Monoclinic C7H8P4Te from first principles

C7H8P4Te was built from C7H8N4S (P21) by replacing S by Te, then replacing N by P.

r2SCAN+D3(BJ): meta-GGA DFT (our DFT code), gave the structure
HSE06+D3(BJ): hybrid DFT (our DFT code), at the r2SCAN+D3(BJ) geometry

Computing times, on virtual CPUs of a shared AMD EPYC server
Method | k-points | One run
r2SCAN+D3(BJ) (our DFT code) | 5×4×1 | 2.1 min on 1 CPU
r2SCAN+D3(BJ) (VASP) | 5×4×1 | not given
r2SCAN+D4 (VASP) | 5×4×1 | not given
DD-RSH-CAM (VASP) | 3×2×1 | not given
HSE06+D3(BJ) (our DFT code) | 4×3×1 | 1.7 min on 2 CPUs
One run is the wall time to compute the 40-atom cell from scratch, at fixed geometry with those k-points, plus any analysis of its bands, orbitals and charges, which differs between methods. One run of DD-RSH-CAM (VASP) leaves out the run for its permittivity. Semilocal runs correct the energies, forces and stresses of HSE06+D3(BJ) (our DFT code) for a coarse k-mesh, and a single run's time leaves them out.

An atom moved by 1.3 Å as the cell relaxed, so its bonds may not be those that it was built with. The cell's proportions changed by 36% as it relaxed. Spin-orbit coupling is left out of the properties listed below, though the crystal holds Te. The formation energy's elemental references include diamond-cubic C and orthorhombic P. The HSE06+D3(BJ) k-mesh is coarse, which can put its gap about 0.05 eV off.

The crystal is monoclinic, P21 (No. 4), with a = 4.863 Å, b = 6.967 Å, c = 15.524 Å, β = 94.3°. Its sites are H 2a (0.366, 0.004, 0.7196), 2a (0.560, 0.110, 0.3871), 2a (0.896, 0.239, 0.1090), 2a (0.596, 0.178, 0.0459), 2a (0.024, 0.085, 0.9713), 2a (0.184, 0.386, 0.0091), 2a (0.118, 0.927, 0.0585), 2a (0.514, 0.245, 0.5317); C 2a (0.035, 0.700, 0.3726), 2a (0.118, 0.263, 0.7034), 2a (0.320, 0.141, 0.7482), 2a (0.078, 0.445, 0.7436), 2a (0.375, 0.031, 0.3653), 2a (0.778, 0.117, 0.0813), 2a (0.055, 0.497, 0.9778); P 2a (0.266, 0.852, 0.4288), 2a (0.181, 0.118, 0.2772), 2a (0.343, 0.491, 0.8250), 2a (0.504, 0.706, 0.1569); Te 2a (0.016, 0.426, 0.4270).

At 0 K, rVV10 in our DFT code finds no imaginary vibration at the zone centre. In r2SCAN+D3(BJ) it is unstable against its elements.

Property | r2SCAN+D3(BJ) | HSE06+D3(BJ)
Band gap (eV) | 0.48 | 0.79
Formation energy (eV/atom) | 0.132 | n/a
Volume per atom (Å³) | 13.11 | n/a
Harmonic-mean electron mass (m_e) | 4.044 | 4.503

In r2SCAN+D3(BJ) the gap is indirect; the valence edge is mainly C p; the conduction edge is mainly P p and C p. The hybrid DD-RSH-CAM in the program VASP disagrees on the band gap, giving 1.10 eV.